Relaxed structures: CuNbO3

In CuNbO3, every Cu atom was replaced by Li or Ag. Each began in the structure of CuNbO3, and the atoms and the lattice relaxed within its symmetry.

LiNbO3 (C2/m), relaxed in PBEsol (VASP):
{"group": "C2/m", "cell": {"a": 9.294, "b": 8.322, "c": 6.125, "beta": 91.81}, "sites": [["Li", "4g", 0, 0.3159, 0], ["Li", "4i", 0.1805, 0.5, 0.6659], ["Nb", "4h", 0, 0.1951, 0.5], ["Nb", "4i", 0.2396, 0, 0.7788], ["O", "4i", 0.1317, 0, 0.4446], ["O", "4i", 0.1532, 0.5, 0.9687], ["O", "8j", 0.1008, 0.1715, 0.7948], ["O", "8j", 0.1276, 0.3444, 0.38]]}

LiNbO3 (C2/m), relaxed in r2SCAN (VASP):
{"group": "C2/m", "cell": {"a": 9.304, "b": 8.362, "c": 6.071, "beta": 91.76}, "sites": [["Li", "4g", 0, 0.3186, 0], ["Li", "4i", 0.1772, 0.5, 0.6571], ["Nb", "4h", 0, 0.1951, 0.5], ["Nb", "4i", 0.2392, 0, 0.7845], ["O", "4i", 0.1322, 0, 0.4455], ["O", "4i", 0.1524, 0.5, 0.9627], ["O", "8j", 0.101, 0.1711, 0.7984], ["O", "8j", 0.1265, 0.3445, 0.3776]]}

AgNbO3 (C2/m), relaxed in PBEsol (VASP) (doubtful):
{"group": "C2/m", "cell": {"a": 9.505, "b": 8.378, "c": 7.168, "beta": 93.1}, "sites": [["Ag", "4g", 0, 0.1762, 0], ["Ag", "4i", 0.2335, 0, 0.2064], ["Nb", "4h", 0, 0.2016, 0.5], ["Nb", "4i", 0.2445, 0.5, 0.277], ["O", "4i", 0.1272, 0, 0.4501], ["O", "4i", 0.1707, 0.5, 0.0405], ["O", "8j", 0.1051, 0.1689, 0.7468], ["O", "8j", 0.1272, 0.3392, 0.3935]]}

AgNbO3 (C2/m), relaxed in r2SCAN (VASP):
{"group": "C2/m", "cell": {"a": 9.527, "b": 8.337, "c": 7.188, "beta": 94.47}, "sites": [["Ag", "4g", 0, 0.1879, 0], ["Ag", "4i", 0.2397, 0, 0.2113], ["Nb", "4h", 0, 0.202, 0.5], ["Nb", "4i", 0.2417, 0.5, 0.2729], ["O", "4i", 0.1262, 0, 0.4503], ["O", "4i", 0.1632, 0.5, 0.0373], ["O", "8j", 0.1102, 0.1705, 0.7481], ["O", "8j", 0.1246, 0.3392, 0.3909]]}
